Relaxed structures: CoNiSi4

In strained CoNiSi4, one Si atom in 16 was replaced by Al, Ge or In. All runs used one cell of 24 atoms, in which the atoms and the lattice normal to the strained plane relaxed.

CoNiSi4 (P4/mmm), under -1% of biaxial strain in the (001) plane, relaxed in PBEsol (VASP):
{"group": "P4/mmm", "cell": {"a": 3.733, "c": 5.398}, "sites": [["Co", "1a", 0, 0, 0], ["Ni", "1d", 0.5, 0.5, 0.5], ["Si", "4i", 0, 0.5, 0.2456]]}

Al substituting for Si in CoNiSi4 (P4/mmm), under -1% of biaxial strain in the (001) plane, 1 in 16, relaxed in PBEsol (VASP):
24
Lattice="0 -7.4656 0 7.4656 0 0 -3.7328 -3.7328 5.4347" pbc="T T T"
Co -0.002 -7.466 0.006
Co 3.735 -7.466 0.006
Co 3.775 -3.733 0.02
Co 7.424 -3.733 0.02
Si 1.866 -7.466 1.335
Si -0.003 -5.596 1.335
Si 3.736 -5.596 1.335
Si 1.866 -3.733 1.314
Si 5.599 -3.733 1.334
Si -0.003 -1.87 1.335
Si 3.736 -1.87 1.335
Si 5.599 -7.466 1.352
Ni 1.866 -5.593 2.713
Ni 5.599 -5.559 2.699
Ni 1.866 -1.873 2.713
Ni 5.599 -1.907 2.699
Si 0 -9.331 4.102
Si 3.733 -9.331 4.102
Al -1.866 -7.466 4.085
Si 1.866 -7.466 4.092
Si 0 -5.601 4.102
Si 3.733 -5.601 4.102
Si -1.866 -3.733 4.108
Si 1.866 -3.733 4.104

Ge substituting for Si in CoNiSi4 (P4/mmm), under -1% of biaxial strain in the (001) plane, 1 in 16, relaxed in PBEsol (VASP):
24
Lattice="0 -7.4656 0 7.4656 0 0 -3.7328 -3.7328 5.4356" pbc="T T T"
Co 0.002 -7.466 0.005
Co 3.731 -7.466 0.005
Co 3.752 -3.733 0.015
Co 7.447 -3.733 0.015
Si 1.866 -7.466 1.337
Si 5.599 -7.466 1.318
Si 0.001 -5.598 1.335
Si 3.731 -5.598 1.335
Si 5.599 -3.733 1.328
Si 0.001 -1.868 1.335
Si 3.731 -1.868 1.335
Si 1.866 -3.733 1.355
Ni 1.866 -9.329 2.719
Ni 1.866 -5.602 2.719
Ni 5.599 -5.57 2.699
Ni 5.599 -1.896 2.699
Si 0.014 -9.347 4.103
Si 3.718 -9.347 4.103
Ge -1.866 -7.466 4.082
Si 1.866 -7.466 4.104
Si 0.014 -5.584 4.103
Si 3.718 -5.584 4.103
Si -1.866 -3.733 4.104
Si 1.866 -3.733 4.102

In substituting for Si in CoNiSi4 (P4/mmm), under -1% of biaxial strain in the (001) plane, 1 in 16, relaxed in PBEsol (VASP):
24
Lattice="0 -7.4656 0 7.4656 0 0 -3.7328 -3.7328 5.5347" pbc="T T T"
Co 0 -7.466 0.025
Co 3.733 -7.466 0.025
Co 3.814 -3.733 0.045
Co 7.385 -3.733 0.045
Si 5.599 -7.466 1.34
Si 5.599 -3.733 1.331
Si 1.866 -7.466 1.369
Si -0.001 -5.59 1.359
Si 3.734 -5.59 1.359
Si 1.866 -3.733 1.371
Si -0.001 -1.875 1.359
Si 3.734 -1.875 1.359
Ni 5.599 -5.483 2.711
Ni 5.599 -1.983 2.711
Ni 1.866 -5.591 2.763
Ni 1.866 -1.875 2.763
In -1.866 -7.466 4.113
Si 0.036 -9.37 4.185
Si 3.697 -9.37 4.185
Si 1.866 -7.466 4.162
Si 0.036 -5.562 4.185
Si 3.697 -5.562 4.185
Si -1.866 -3.733 4.208
Si 1.866 -3.733 4.189
